Relaxed structures: Sn3Si4Ge7

One point defect at a time was put into Sn3Si4Ge7: Ge-on-Si antisite (site 1 of 4); Si-on-Sn antisite (site 1 of 3); Sn vacancy (site 3 of 3). The perfect cell has 28 atoms. Its lattice was held, and the atoms relaxed.

A neutral Ge-on-Si antisite (site 1 of 4) in Sn3Si4Ge7 (Imm2), 28-atom cell, relaxed in r2SCAN:
28
Lattice="4.0856 -4.0865 0 -4.0856 -4.0865 0 -2.0428 -2.0432 -20.3518" pbc="T T T"
Sn -2.043 -6.13 -20.111
Sn -2.043 -2.043 -20.133
Ge -2.042 -8.179 -18.509
Ge -2.043 -4.08 -18.509
Si -4.086 -4.086 -17.186
Si 0 -4.086 -17.188
Ge -4.084 -6.131 -15.844
Ge -0.002 -6.129 -15.844
Si -2.043 -6.13 -14.503
Si -2.043 -2.043 -14.505
Ge -2.04 -8.174 -13.164
Ge -2.045 -4.086 -13.164
Si -4.086 -4.086 -11.815
Si 0 -4.086 -11.827
Ge -4.085 -6.137 -10.5
Ge 0 -6.123 -10.5
Sn -2.043 -6.13 -8.889
Sn -2.043 -2.043 -8.89
Ge -2.076 -4.086 -7.284
Ge 2.076 -4.087 -7.284
Si -4.086 -4.086 -5.927
Ge 0 -4.086 -5.925
Ge 0 -6.164 -4.567
Ge 0 -2.009 -4.567
Sn -2.043 -6.13 -2.957
Sn -2.043 -2.043 -2.957
Ge -2.032 -4.087 -1.363
Ge 2.032 -4.086 -1.363

A neutral Ge-on-Si antisite (site 1 of 4) in Sn3Si4Ge7 (Imm2), 28-atom cell, relaxed in PBEsol:
28
Lattice="4.0828 -4.0826 0 -4.0828 -4.0826 0 -2.0414 -2.0413 -20.2849" pbc="T T T"
Sn -2.041 -2.041 -20.059
Sn -2.041 -6.124 -20.032
Ge -2.041 -8.173 -18.435
Ge -2.042 -4.075 -18.435
Si -4.083 -4.083 -17.119
Si 0 -4.083 -17.122
Ge -4.081 -6.125 -15.785
Ge -0.002 -6.123 -15.785
Si -2.041 -6.124 -14.454
Si -2.041 -2.041 -14.458
Ge -2.038 -8.166 -13.126
Ge -2.044 -4.082 -13.126
Si -4.083 -4.083 -11.784
Si 0 -4.083 -11.798
Ge -4.082 -6.132 -10.477
Ge -0.001 -6.116 -10.477
Sn -2.041 -6.124 -8.869
Sn -2.041 -2.041 -8.87
Ge -2.075 -4.082 -7.266
Ge 2.075 -4.083 -7.266
Si -4.083 -4.083 -5.912
Ge 0 -4.083 -5.91
Ge 0 -6.159 -4.555
Ge 0 -2.006 -4.555
Sn -2.041 -6.124 -2.947
Sn -2.041 -2.041 -2.947
Ge -2.029 -4.083 -1.353
Ge 2.029 -4.082 -1.353

A neutral Si-on-Sn antisite (site 1 of 3) in Sn3Si4Ge7 (Imm2), 28-atom cell, relaxed in r2SCAN:
28
Lattice="4.0856 -4.0865 0 -4.0856 -4.0865 0 -2.0428 -2.0432 -20.3518" pbc="T T T"
Sn -2.043 -6.13 -20.154
Si -2.043 -2.043 -20.118
Ge -2.043 -8.278 -18.646
Ge -2.043 -3.981 -18.646
Si -4.086 -4.086 -17.29
Si 0 -4.086 -17.291
Ge -4.058 -6.13 -15.925
Ge -0.027 -6.129 -15.925
Si -2.043 -2.043 -14.581
Si -2.043 -6.13 -14.54
Ge -2.042 -8.181 -13.196
Ge -2.044 -4.078 -13.196
Si -4.086 -4.086 -11.826
Si 0 -4.086 -11.833
Ge -4.081 -6.134 -10.483
Ge -0.005 -6.126 -10.483
Sn -2.043 -2.043 -8.853
Sn -2.043 -6.13 -8.845
Ge -2.055 -4.084 -7.215
Ge 2.055 -4.089 -7.215
Si 0 -4.086 -5.891
Si -4.086 -4.086 -5.838
Ge -0.001 -6.096 -4.515
Ge 0.001 -2.077 -4.515
Sn -2.043 -6.13 -2.876
Sn -2.043 -2.043 -2.878
Ge -2.18 -4.086 -1.251
Ge 2.18 -4.087 -1.251

A neutral Si-on-Sn antisite (site 1 of 3) in Sn3Si4Ge7 (Imm2), 28-atom cell, relaxed in PBEsol:
28
Lattice="4.0828 -4.0826 0 -4.0828 -4.0826 0 -2.0414 -2.0413 -20.2849" pbc="T T T"
Sn -2.041 -6.124 -20.085
Si -2.041 -2.041 -20.044
Ge -2.041 -8.27 -18.578
Ge -2.041 -3.977 -18.578
Si -4.083 -4.083 -17.229
Si 0 -4.083 -17.229
Ge -4.054 -6.125 -15.87
Ge -0.028 -6.123 -15.87
Si -2.041 -6.124 -14.489
Si -2.041 -2.041 -14.537
Ge -2.04 -8.175 -13.156
Ge -2.043 -4.072 -13.156
Si -4.083 -4.083 -11.791
Si 0 -4.083 -11.799
Ge -4.077 -6.129 -10.455
Ge -0.006 -6.119 -10.455
Sn -2.041 -6.124 -8.818
Sn -2.041 -2.041 -8.829
Ge -2.056 -4.08 -7.192
Ge 2.056 -4.086 -7.192
Si 0 -4.083 -5.878
Si -4.083 -4.083 -5.817
Ge -0.001 -6.089 -4.502
Ge 0.001 -2.077 -4.502
Sn -2.041 -6.124 -2.866
Sn -2.041 -2.041 -2.869
Ge -2.182 -4.082 -1.244
Ge 2.182 -4.083 -1.244

A neutral Sn vacancy (site 3 of 3) in Sn3Si4Ge7 (Imm2), 28-atom cell, relaxed in r2SCAN:
27
Lattice="4.0856 -4.0865 0 -4.0856 -4.0865 0 -2.0428 -2.0432 -20.3518" pbc="T T T"
Sn -2.043 -6.13 -20.139
Sn -2.043 -2.043 -20.146
Ge -2.048 -8.177 -18.512
Ge -2.037 -4.083 -18.512
Si -4.086 -4.086 -17.181
Si 0 -4.086 -17.173
Ge -4.081 -6.128 -15.821
Ge -0.005 -6.131 -15.821
Si -2.043 -6.13 -14.454
Si -2.043 -2.043 -14.483
Ge -2.044 -8.179 -13.112
Ge -2.042 -4.081 -13.112
Si -4.086 -4.086 -11.733
Si 0 -4.086 -11.732
Ge -4.086 -6.13 -10.398
Ge 0 -6.13 -10.398
Sn -2.043 -6.13 -8.722
Ge 2.043 -4.395 -7.372
Ge -2.043 -3.778 -7.372
Si -4.086 -4.086 -6.013
Si 0 -4.086 -6.012
Ge -0.055 -6.13 -4.665
Ge 0.055 -2.043 -4.665
Sn -2.043 -2.043 -3.066
Sn -2.043 -6.13 -2.969
Ge -2.041 -4.056 -1.409
Ge 2.041 -4.117 -1.409

A neutral Sn vacancy (site 3 of 3) in Sn3Si4Ge7 (Imm2), 28-atom cell, relaxed in PBEsol:
27
Lattice="4.0828 -4.0826 0 -4.0828 -4.0826 0 -2.0414 -2.0413 -20.2849" pbc="T T T"
Sn -2.041 -6.124 -20.086
Sn -2.041 -2.041 -20.077
Ge -2.048 -8.16 -18.429
Ge -2.034 -4.087 -18.429
Si -4.083 -4.083 -17.089
Si 0 -4.083 -17.079
Ge -4.094 -6.122 -15.715
Ge 0.012 -6.126 -15.715
Si -2.041 -6.124 -14.377
Si -2.041 -2.041 -14.329
Ge -2.042 -8.129 -12.988
Ge -2.04 -4.119 -12.988
Si -4.083 -4.083 -11.61
Si 0 -4.083 -11.608
Ge 0.265 -6.124 -10.251
Ge -0.265 -2.041 -10.251
Sn -2.041 -6.124 -8.835
Ge 2.042 -4.405 -7.462
Ge -2.042 -3.761 -7.462
Si -4.083 -4.083 -6.091
Si 0 -4.083 -6.092
Ge -0.07 -6.123 -4.735
Ge 0.07 -2.042 -4.735
Sn -2.041 -2.041 -3.126
Sn -2.041 -6.124 -2.998
Ge 2.044 -4.125 -1.434
Ge -2.044 -4.041 -1.434
